Relaxed structures: Sr2AgAl

Films of Sr2AgAl were cut with (010) or (100) faces. Each has the bulk's composition, and bare surfaces. Indices refer to the conventional cell of the ordered crystal (P21/m). The in-plane lattice was held at the bulk's, and all atoms relaxed.

Sr2AgAl (P21/m), relaxed in r2SCAN+D3(BJ)-ATM:
{"group": "P2_1/m", "cell": {"a": 6.12, "b": 4.728, "c": 9.214, "beta": 103.89}, "sites": [["Ag", "2e", 0.3259, 0.25, 0.7231], ["Al", "2e", 0.17, 0.75, 0.7743], ["Sr", "2e", 0.2162, 0.75, 0.4237], ["Sr", "2e", 0.2826, 0.25, 0.0687]]}

The (010) surface of Sr2AgAl (P21/m), 9.3 Å film, relaxed in r2SCAN:
16
Lattice="9.2767 0.1176 0 -1.5398 5.96 0 0 0 19.9857" pbc="T T F"
Sr 0.182 1.687 6.443
Sr 4.077 4.861 6.427
Ag 6.125 2.209 6.702
Al 0.757 4.992 6.681
Al 6.976 1.012 8.825
Sr 3.62 1.379 8.822
Ag 1.568 4.016 8.885
Sr 7.502 4.352 8.853
Sr 0.235 1.725 11.133
Ag 6.169 2.061 11.101
Sr 4.117 4.699 11.164
Al 0.761 5.065 11.161
Al 6.98 1.085 13.305
Ag 1.612 3.869 13.284
Sr 7.555 4.39 13.543
Sr 3.66 1.217 13.559

The (010) surface of Sr2AgAl (P21/m), 9.3 Å film, relaxed in PBEsol:
16
Lattice="9.1438 -0.0006 0 -1.5932 5.9277 0 0 0 19.9857" pbc="T T F"
Sr 0.139 1.706 6.533
Sr 3.951 4.749 6.515
Al 0.641 5.001 6.724
Ag 5.988 2.119 6.764
Al 6.879 0.908 8.86
Sr 3.569 1.326 8.855
Ag 1.514 3.932 8.871
Sr 7.322 4.222 8.891
Sr 0.228 1.705 11.095
Ag 6.037 1.995 11.115
Sr 3.982 4.601 11.131
Al 0.672 5.019 11.125
Ag 1.562 3.808 13.222
Al 6.91 0.926 13.261
Sr 3.599 1.178 13.471
Sr 7.412 4.221 13.453

The (010) surface of Sr2AgAl (P21/m), 9.3 Å film, relaxed in r2SCAN+D3(BJ)-ATM:
16
Lattice="9.2128 0.1042 0 -1.5373 5.9243 0 0 0 19.9857" pbc="T T F"
Sr 0.178 1.672 6.435
Sr 4.047 4.822 6.422
Ag 6.078 2.191 6.707
Al 0.742 4.961 6.677
Al 6.928 0.989 8.826
Sr 3.588 1.37 8.824
Ag 1.554 3.99 8.886
Sr 7.445 4.315 8.856
Sr 0.23 1.713 11.13
Ag 6.121 2.038 11.1
Sr 4.087 4.659 11.162
Al 0.747 5.039 11.159
Al 6.933 1.067 13.309
Ag 1.597 3.838 13.279
Sr 3.629 1.207 13.563
Sr 7.498 4.357 13.55

The (100) surface of Sr2AgAl (P21/m), 11.9 Å film, relaxed in r2SCAN:
16
Lattice="4.7491 0 0 0 9.2767 0 0 0 22.8211" pbc="T T F"
Ag 3.562 1.694 6.691
Sr 3.562 7.82 6.774
Sr 1.187 4.133 7.105
Al 1.187 0.843 7.444
Al 3.562 5.446 9.292
Sr 3.562 2.095 9.762
Sr 1.187 7.918 10.156
Ag 1.187 4.632 10.289
Ag 3.562 9.073 12.532
Sr 3.562 5.787 12.665
Sr 1.187 2.334 13.059
Al 1.187 8.259 13.529
Al 3.562 3.586 15.377
Sr 3.562 0.296 15.716
Sr 1.187 5.886 16.047
Ag 1.187 2.735 16.13

The (100) surface of Sr2AgAl (P21/m), 11.9 Å film, relaxed in PBEsol:
16
Lattice="4.6569 0 0 0 9.1438 0 0 0 22.8211" pbc="T T F"
Ag 3.493 1.708 6.718
Sr 3.493 7.707 6.82
Sr 1.164 4.101 7.145
Al 1.164 0.84 7.485
Al 3.493 5.374 9.315
Sr 3.493 2.061 9.783
Sr 1.164 7.817 10.167
Ag 1.164 4.555 10.322
Ag 3.493 8.954 12.499
Sr 3.493 5.692 12.654
Sr 1.164 2.304 13.038
Al 1.164 8.135 13.506
Al 3.493 3.525 15.336
Sr 3.493 0.264 15.676
Sr 1.164 5.802 16.001
Ag 1.164 2.658 16.103

The (100) surface of Sr2AgAl (P21/m), 11.9 Å film, relaxed in r2SCAN+D3(BJ)-ATM:
16
Lattice="4.7285 0 0 0 9.2129 0 0 0 22.8211" pbc="T T F"
Ag 3.546 1.687 6.709
Sr 3.546 7.755 6.782
Sr 1.182 4.108 7.115
Al 1.182 0.831 7.465
Al 3.546 5.405 9.303
Sr 3.546 2.068 9.778
Sr 1.182 7.862 10.159
Ag 1.182 4.589 10.302
Ag 3.546 9.023 12.519
Sr 3.546 5.75 12.662
Sr 1.182 2.33 13.043
Al 1.182 8.207 13.518
Al 3.546 3.568 15.356
Sr 3.546 0.291 15.706
Sr 1.182 5.856 16.039
Ag 1.182 2.711 16.112
